Relaxed structures: Ta3In

In Ta3In, every Ta atom was replaced by Ti, Nb or Mo. Each began in the structure of Ta3In, and the atoms and the lattice relaxed within its symmetry.

Ta3In (P4/mmm), relaxed in optB88-vdW (VASP):
{"group": "P4/mmm", "cell": {"a": 3.443, "c": 6.4}, "sites": [["In", "1b", 0, 0, 0.5], ["Ta", "1a", 0, 0, 0], ["Ta", "2h", 0.5, 0.5, 0.2288]]}

Ta3In (P4/mmm), relaxed in vdW-DF3-opt1 (Quantum ESPRESSO):
{"group": "P4/mmm", "cell": {"a": 3.418, "c": 6.347}, "sites": [["In", "1b", 0, 0, 0.5], ["Ta", "1a", 0, 0, 0], ["Ta", "2h", 0.5, 0.5, 0.2294]]}

Ta3In (P4/mmm), relaxed in HSE12s (our DFT code):
{"group": "P4/mmm", "cell": {"a": 3.428, "c": 6.361}, "sites": [["In", "1b", 0, 0, 0.5], ["Ta", "1a", 0, 0, 0], ["Ta", "2h", 0.5, 0.5, 0.2304]]}

Ta3In (P4/mmm), relaxed in LDA (SIESTA):
{"group": "P4/mmm", "cell": {"a": 3.371, "c": 6.313}, "sites": [["In", "1b", 0, 0, 0.5], ["Ta", "1a", 0, 0, 0], ["Ta", "2h", 0.5, 0.5, 0.2284]]}

Ti3In (P4/mmm), unstable to distortion according to a learned potential, relaxed in optB88-vdW (VASP):
{"group": "P4/mmm", "cell": {"a": 3.336, "c": 6.488}, "sites": [["In", "1b", 0, 0, 0.5], ["Ti", "1a", 0, 0, 0], ["Ti", "2h", 0.5, 0.5, 0.2261]]}

Ti3In (P4/mmm), unstable to distortion according to a learned potential, relaxed in vdW-DF3-opt1 (Quantum ESPRESSO):
{"group": "P4/mmm", "cell": {"a": 3.314, "c": 6.435}, "sites": [["In", "1b", 0, 0, 0.5], ["Ti", "1a", 0, 0, 0], ["Ti", "2h", 0.5, 0.5, 0.2275]]}

Ti3In (P4/mmm), unstable to distortion according to a learned potential, relaxed in HSE12s (our DFT code):
{"group": "P4/mmm", "cell": {"a": 3.205, "c": 7.012}, "sites": [["In", "1b", 0, 0, 0.5], ["Ti", "1a", 0, 0, 0], ["Ti", "2h", 0.5, 0.5, 0.2339]]}

Ti3In (P4/mmm), unstable to distortion according to a learned potential, relaxed in LDA (SIESTA):
{"group": "P4/mmm", "cell": {"a": 3.286, "c": 6.343}, "sites": [["In", "1b", 0, 0, 0.5], ["Ti", "1a", 0, 0, 0], ["Ti", "2h", 0.5, 0.5, 0.2268]]}

Nb3In (P4/mmm), relaxed in optB88-vdW (VASP):
{"group": "P4/mmm", "cell": {"a": 3.45, "c": 6.412}, "sites": [["In", "1b", 0, 0, 0.5], ["Nb", "1a", 0, 0, 0], ["Nb", "2h", 0.5, 0.5, 0.2301]]}

Nb3In (P4/mmm), relaxed in vdW-DF3-opt1 (Quantum ESPRESSO):
{"group": "P4/mmm", "cell": {"a": 3.411, "c": 6.358}, "sites": [["In", "1b", 0, 0, 0.5], ["Nb", "1a", 0, 0, 0], ["Nb", "2h", 0.5, 0.5, 0.229]]}

Nb3In (P4/mmm), relaxed in HSE12s (our DFT code):
{"group": "P4/mmm", "cell": {"a": 3.419, "c": 6.393}, "sites": [["In", "1b", 0, 0, 0.5], ["Nb", "1a", 0, 0, 0], ["Nb", "2h", 0.5, 0.5, 0.2268]]}

Nb3In (P4/mmm), relaxed in LDA (SIESTA):
{"group": "P4/mmm", "cell": {"a": 3.381, "c": 6.302}, "sites": [["In", "1b", 0, 0, 0.5], ["Nb", "1a", 0, 0, 0], ["Nb", "2h", 0.5, 0.5, 0.2298]]}

Mo3In (P4/mmm), unstable to distortion according to a learned potential, relaxed in optB88-vdW (VASP):
{"group": "P4/mmm", "cell": {"a": 3.341, "c": 6.179}, "sites": [["In", "1b", 0, 0, 0.5], ["Mo", "1a", 0, 0, 0], ["Mo", "2h", 0.5, 0.5, 0.217]]}

Mo3In (P4/mmm), unstable to distortion according to a learned potential, relaxed in vdW-DF3-opt1 (Quantum ESPRESSO):
{"group": "P4/mmm", "cell": {"a": 3.318, "c": 6.124}, "sites": [["In", "1b", 0, 0, 0.5], ["Mo", "1a", 0, 0, 0], ["Mo", "2h", 0.5, 0.5, 0.2186]]}

Mo3In (P4/mmm), unstable to distortion according to a learned potential, relaxed in r2SCAN+SOC (our DFT code):
{"group": "P4/mmm", "cell": {"a": 3.33, "c": 6.136}, "sites": [["In", "1b", 0, 0, 0.5], ["Mo", "1a", 0, 0, 0], ["Mo", "2h", 0.5, 0.5, 0.2184]]}

Mo3In (P4/mmm), unstable to distortion according to a learned potential, relaxed in HSE06 (our DFT code):
{"group": "P4/mmm", "cell": {"a": 3.314, "c": 6.144}, "sites": [["In", "1b", 0, 0, 0.5], ["Mo", "1a", 0, 0, 0], ["Mo", "2h", 0.5, 0.5, 0.2141]]}

Mo3In (P4/mmm), unstable to distortion according to a learned potential, relaxed in HSE12s (our DFT code):
{"group": "P4/mmm", "cell": {"a": 3.311, "c": 6.138}, "sites": [["In", "1b", 0, 0, 0.5], ["Mo", "1a", 0, 0, 0], ["Mo", "2h", 0.5, 0.5, 0.2132]]}

Mo3In (P4/mmm), unstable to distortion according to a learned potential, relaxed in LDA (SIESTA):
{"group": "P4/mmm", "cell": {"a": 3.288, "c": 6.089}, "sites": [["In", "1b", 0, 0, 0.5], ["Mo", "1a", 0, 0, 0], ["Mo", "2h", 0.5, 0.5, 0.2187]]}

Mo3In (P4/mmm), held on the lattice of Ta3In, relaxed in optB88-vdW (VASP):
{"group": "P4/mmm", "cell": {"a": 3.443, "c": 6.4}, "sites": [["In", "1b", 0, 0, 0.5], ["Mo", "1a", 0, 0, 0], ["Mo", "2h", 0.5, 0.5, 0.2034]]}

Mo3In (P4/mmm), held on the lattice of Ta3In, relaxed in vdW-DF3-opt1 (Quantum ESPRESSO):
{"group": "P4/mmm", "cell": {"a": 3.418, "c": 6.347}, "sites": [["In", "1b", 0, 0, 0.5], ["Mo", "1a", 0, 0, 0], ["Mo", "2h", 0.5, 0.5, 0.2065]]}

Mo3In (P4/mmm), held on the lattice of Ta3In, relaxed in r2SCAN+SOC (our DFT code):
{"group": "P4/mmm", "cell": {"a": 3.432, "c": 6.347}, "sites": [["In", "1b", 0, 0, 0.5], ["Mo", "1a", 0, 0, 0], ["Mo", "2h", 0.5, 0.5, 0.2055]]}

Mo3In (P4/mmm), held on the lattice of Ta3In, relaxed in HSE06 (our DFT code):
{"group": "P4/mmm", "cell": {"a": 3.427, "c": 6.368}, "sites": [["In", "1b", 0, 0, 0.5], ["Mo", "1a", 0, 0, 0], ["Mo", "2h", 0.5, 0.5, 0.1958]]}

Mo3In (P4/mmm), held on the lattice of Ta3In, relaxed in HSE12s (our DFT code):
{"group": "P4/mmm", "cell": {"a": 3.427, "c": 6.365}, "sites": [["In", "1b", 0, 0, 0.5], ["Mo", "1a", 0, 0, 0], ["Mo", "2h", 0.5, 0.5, 0.1934]]}

Mo3In (P4/mmm), held on the lattice of Ta3In, relaxed in LDA (SIESTA):
{"group": "P4/mmm", "cell": {"a": 3.371, "c": 6.313}, "sites": [["In", "1b", 0, 0, 0.5], ["Mo", "1a", 0, 0, 0], ["Mo", "2h", 0.5, 0.5, 0.2085]]}
